Relaxed structures: Hf2Br3Cl3

Biaxial strain was applied to Hf2Br3Cl3 in the (001) plane. Positive strain is tensile. Indices refer to the conventional cell of the ordered crystal (Cm). The atoms and the rest of the lattice relaxed, so that the only stress is the imposed one.

Hf2Br3Cl3 (Cm), -2% biaxial strain in the (001) plane, relaxed in PBE+D3(BJ) (VASP):
{"group": "Cm", "cell": {"a": 5.916, "b": 10.702, "c": 6.431, "beta": 90.27}, "sites": [["Br", "2a", 0.3346, 0, 0.2427], ["Br", "4b", 0.1616, 0.1627, 0.7291], ["Cl", "2a", 0.1639, 0.5, 0.7982], ["Cl", "4b", 0.3367, 0.3313, 0.249], ["Hf", "4b", 0.0024, 0.3172, 0.0014]]}

Hf2Br3Cl3 (Cm), -1% biaxial strain in the (001) plane, relaxed in PBE+D3(BJ) (VASP):
{"group": "Cm", "cell": {"a": 5.976, "b": 10.811, "c": 6.398, "beta": 90.36}, "sites": [["Br", "2a", 0.3363, 0, 0.2424], ["Br", "4b", 0.1614, 0.1631, 0.7302], ["Cl", "2a", 0.1623, 0.5, 0.7985], ["Cl", "4b", 0.3367, 0.3302, 0.2481], ["Hf", "4b", 0.0026, 0.3176, 0.0013]]}

Hf2Br3Cl3 (Cm), +1% biaxial strain in the (001) plane, relaxed in PBE+D3(BJ) (VASP):
{"group": "Cm", "cell": {"a": 6.097, "b": 11.03, "c": 6.335, "beta": 90.49}, "sites": [["Br", "2a", 0.3396, 0, 0.2411], ["Br", "4b", 0.1618, 0.1643, 0.7319], ["Cl", "2a", 0.159, 0.5, 0.7999], ["Cl", "4b", 0.336, 0.3278, 0.2467], ["Hf", "4b", 0.0029, 0.3181, 0.0009]]}

Hf2Br3Cl3 (Cm), +2% biaxial strain in the (001) plane, relaxed in PBE+D3(BJ) (VASP):
{"group": "Cm", "cell": {"a": 6.157, "b": 11.139, "c": 6.305, "beta": 90.57}, "sites": [["Br", "2a", 0.1586, 0.5, 0.7596], ["Br", "4b", 0.3379, 0.3349, 0.2674], ["Cl", "2a", 0.3427, 0, 0.1993], ["Cl", "4b", 0.1645, 0.1736, 0.754], ["Hf", "4b", 0.4969, 0.1816, 0.9992]]}

Hf2Br3Cl3 (Cm), +2% biaxial strain in the (001) plane, other dimensions held, relaxed in PBE+D3(BJ) (VASP):
{"group": "Cm", "cell": {"a": 6.157, "b": 11.139, "c": 6.366, "beta": 90.41}, "sites": [["Br", "2a", 0.3408, 0, 0.2383], ["Br", "4b", 0.1633, 0.1656, 0.7341], ["Cl", "2a", 0.1577, 0.5, 0.8029], ["Cl", "4b", 0.3344, 0.326, 0.2445], ["Hf", "4b", 0.003, 0.3182, 0.0008]]}
